Relaxed structures: GaS

In a sheet of GaS, a fraction x of the Ga atoms was replaced by In. Every composition used one cell of 8 atoms with 4 of these sites, and the atoms and the in-plane lattice relaxed.

A sheet of GaS, relaxed in PBEsol:
8
Lattice="0 6.1761 0 -3.5668 0 0 0 0 17.6238" pbc="T T F"
S -1.783 1.029 6.506
S 0 4.117 6.506
Ga 0 2.059 7.594
Ga -1.783 5.147 7.594
Ga 0 2.059 10.03
Ga -1.783 5.147 10.03
S -1.783 1.029 11.118
S 0 4.117 11.118

A sheet of InGa3S4, relaxed in PBEsol:
8
Lattice="0 6.301 0 -3.6282 0 0 0 0 17.7853" pbc="T T F"
S -1.814 0.951 6.407
S 0 4.284 6.564
Ga -1.814 5.291 7.623
In 0 2.057 7.696
Ga -1.814 5.279 10.091
Ga 0 2.086 10.276
S 0 4.24 11.185
S -1.814 1.017 11.298

A sheet of InGa3S4, relaxed in r2SCAN:
8
Lattice="0 6.3528 0 -3.6566 0 0 0 0 17.7853" pbc="T T F"
S -1.828 0.957 6.42
S 0 4.322 6.579
Ga -1.828 5.335 7.618
In 0 2.075 7.69
Ga -1.828 5.32 10.098
Ga 0 2.103 10.281
S 0 4.271 11.171
S -1.828 1.028 11.284

A sheet of InGaS2, relaxed in PBEsol:
8
Lattice="0 6.4161 0 -3.6825 0 0 0 0 17.9292" pbc="T T F"
S -1.841 1.012 6.491
S 0 4.328 6.526
Ga -1.841 5.368 7.526
In 0 2.124 7.788
In -1.841 5.332 10.141
Ga 0 2.16 10.403
S -1.841 1.12 11.403
S 0 4.22 11.439

A sheet of InGaS2, relaxed in r2SCAN:
8
Lattice="0 6.4744 0 -3.7138 0 0 0 0 17.9292" pbc="T T F"
S -1.857 1.015 6.501
S 0 4.373 6.54
Ga -1.857 5.418 7.522
In 0 2.143 7.777
In -1.857 5.38 10.152
Ga 0 2.181 10.408
S -1.857 1.136 11.39
S 0 4.252 11.428

A sheet of In3GaS4, relaxed in PBEsol:
8
Lattice="0 6.5428 0 -3.7659 0 0 0 0 18.0732" pbc="T T F"
S -1.883 1.044 6.44
S 0 4.411 6.547
In 0 2.169 7.622
In -1.883 5.477 7.817
In 0 2.146 10.379
Ga -1.883 5.488 10.449
S 0 4.454 11.453
S -1.883 0.983 11.586

A sheet of In3GaS4, relaxed in r2SCAN:
8
Lattice="0 6.6045 0 -3.8004 0 0 0 0 18.0732" pbc="T T F"
S -1.9 1.057 6.45
S 0 4.448 6.557
In 0 2.189 7.614
In -1.9 5.528 7.806
In 0 2.166 10.391
Ga -1.9 5.541 10.457
S 0 4.499 11.441
S -1.9 0.989 11.578

A sheet of InS, relaxed in PBEsol:
8
Lattice="0 6.6577 0 -3.8444 0 0 0 0 18.2171" pbc="T T F"
S -1.922 1.11 6.532
S 0 4.438 6.532
In 0 2.219 7.72
In -1.922 5.548 7.72
In 0 2.219 10.497
In -1.922 5.548 10.497
S -1.922 1.11 11.685
S 0 4.438 11.685
